Crystal record: Y2HfTi3Rh6 (I4mm)

Y2HfTi3Rh6 was derived from YHf2Rh3 (P4/mmm) by replacing 75% of the Hf by Ti in an ordered pattern.

r2SCAN: meta-GGA DFT (VASP), gave the structure
PBEsol: plane-wave DFT (VASP), relaxed for itself
SevenNet-0: machine-learned potential, relaxed for itself

Computing times, on virtual CPUs of a shared AMD EPYC server
Method | k-points | One run
r2SCAN (VASP) | 7×7×7 | 2.3 min on 16 CPUs
PBEsol (VASP) | 7×7×7 | 2.8 min on 4 CPUs
SevenNet-0 | n/a | under 1 s on 1 CPU
One run is the wall time to compute the 12-atom cell from scratch, at fixed geometry with those k-points, plus any analysis of its bands, orbitals and charges, which differs between methods.

The density of states is a broadened average over interpolated bands, and can be 20% or more from the value at the Fermi level itself.

Method | Formation energy (eV/atom) | Volume per atom (Å³) | Density of states within 0.4 eV of E_F (states/eV per atom)
r2SCAN | −0.856 | 16.95 | 0.71
PBEsol | −0.776 | 16.49 | 0.82
SevenNet-0 | −0.852 | 17.34 | n/a

It has no band gap in r2SCAN, and the states at the Fermi level are mainly Rh d and Ti d.

At 0 K, SevenNet-0 finds it unstable, with imaginary vibration at the zone centre (down to 50i cm⁻¹). Its r2SCAN energy of mixing from YHf2Rh3 and YTi2Rh3 in the P4/mmm structure is +9 meV/atom.

The crystal is tetragonal (I4mm). Its primitive cell in extended XYZ format, in Å:
12
Lattice="-3.1278 3.1278 0 -3.1278 -3.1278 0 3.1278 0 10.3956" pbc="T T T"
Y 0 0 0.011
Y -3.128 0 0.025
Rh -1.564 -1.564 5.153
Rh -1.564 1.564 5.153
Rh -1.564 -1.564 2.187
Rh -1.564 1.564 2.187
Rh -1.564 -1.564 8.273
Rh -1.564 1.564 8.273
Ti 0 0 3.554
Ti -3.128 0 3.533
Ti 0 0 6.839
Hf -3.128 0 6.79